Relaxed structures: Ge7C

One point defect at a time was put into Ge7C: Ge vacancy (site 2 of 7); Ge vacancy (site 5 of 7); Ge vacancy (site 7 of 7). The perfect cell has 32 atoms. Its lattice was held, and the atoms relaxed.

A neutral Ge vacancy (site 2 of 7) in Ge7C (P3m1), 32-atom cell, relaxed in PBEsol (GPAW):
{"group": "P3m1", "cell": {"a": 7.658, "c": 12.681}, "sites": [["C", "1a", 0, 0, 0.659], ["C", "3d", 0.509, 0.018, 0.6553], ["Ge", "1a", 0, 0, 0.8166], ["Ge", "1b", "1/3", "2/3", 0.0796], ["Ge", "1b", "1/3", "2/3", 0.5929], ["Ge", "1b", "1/3", "2/3", 0.8872], ["Ge", "1c", "2/3", "1/3", 0.1616], ["Ge", "1c", "2/3", "1/3", 0.3557], ["Ge", "3d", 0.1695, 0.3391, 0.1648], ["Ge", "3d", 0.1958, 0.3916, 0.3608], ["Ge", "3d", 0.3228, 0.1614, 0.4173], ["Ge", "3d", 0.3316, 0.1658, 0.0893], ["Ge", "3d", 0.3332, 0.1666, 0.8964], ["Ge", "3d", 0.3467, 0.1733, 0.6116], ["Ge", "3d", 0.502, 0.0039, 0.8129]]}

A neutral Ge vacancy (site 5 of 7) in Ge7C (P3m1), 32-atom cell, relaxed in PBEsol (GPAW):
{"group": "P3m1", "cell": {"a": 7.658, "c": 12.681}, "sites": [["C", "1c", "2/3", "1/3", 0.6551], ["C", "3d", 0.1669, 0.3338, 0.6572], ["Ge", "1a", 0, 0, 0.0879], ["Ge", "1a", 0, 0, 0.415], ["Ge", "1a", 0, 0, 0.6102], ["Ge", "1a", 0, 0, 0.8954], ["Ge", "1b", "1/3", "2/3", 0.2008], ["Ge", "1c", "2/3", "1/3", 0.815], ["Ge", "3d", 0.0008, 0.5004, 0.8964], ["Ge", "3d", 0.0035, 0.5018, 0.6077], ["Ge", "3d", 0.021, 0.5105, 0.09], ["Ge", "3d", 0.0629, 0.5315, 0.4105], ["Ge", "3d", 0.1671, 0.3343, 0.8153], ["Ge", "3d", 0.3387, 0.1693, 0.159], ["Ge", "3d", 0.3452, 0.1726, 0.3539]]}

A neutral Ge vacancy (site 7 of 7) in Ge7C (P3m1), 32-atom cell, relaxed in PBEsol (GPAW):
{"group": "P3m1", "cell": {"a": 7.658, "c": 12.681}, "sites": [["C", "1a", 0, 0, 0.634], ["C", "3d", 0.0095, 0.5048, 0.6647], ["Ge", "1b", "1/3", "2/3", 0.0889], ["Ge", "1b", "1/3", "2/3", 0.4259], ["Ge", "1b", "1/3", "2/3", 0.6208], ["Ge", "1b", "1/3", "2/3", 0.8975], ["Ge", "1c", "2/3", "1/3", 0.1494], ["Ge", "1c", "2/3", "1/3", 0.3458], ["Ge", "3d", 0.1641, 0.3282, 0.1594], ["Ge", "3d", 0.166, 0.3319, 0.3526], ["Ge", "3d", 0.2674, 0.1337, 0.8836], ["Ge", "3d", 0.3214, 0.1607, 0.6207], ["Ge", "3d", 0.3299, 0.1649, 0.0771], ["Ge", "3d", 0.3362, 0.1681, 0.4251], ["Ge", "3d", 0.5037, 0.0074, 0.8234]]}
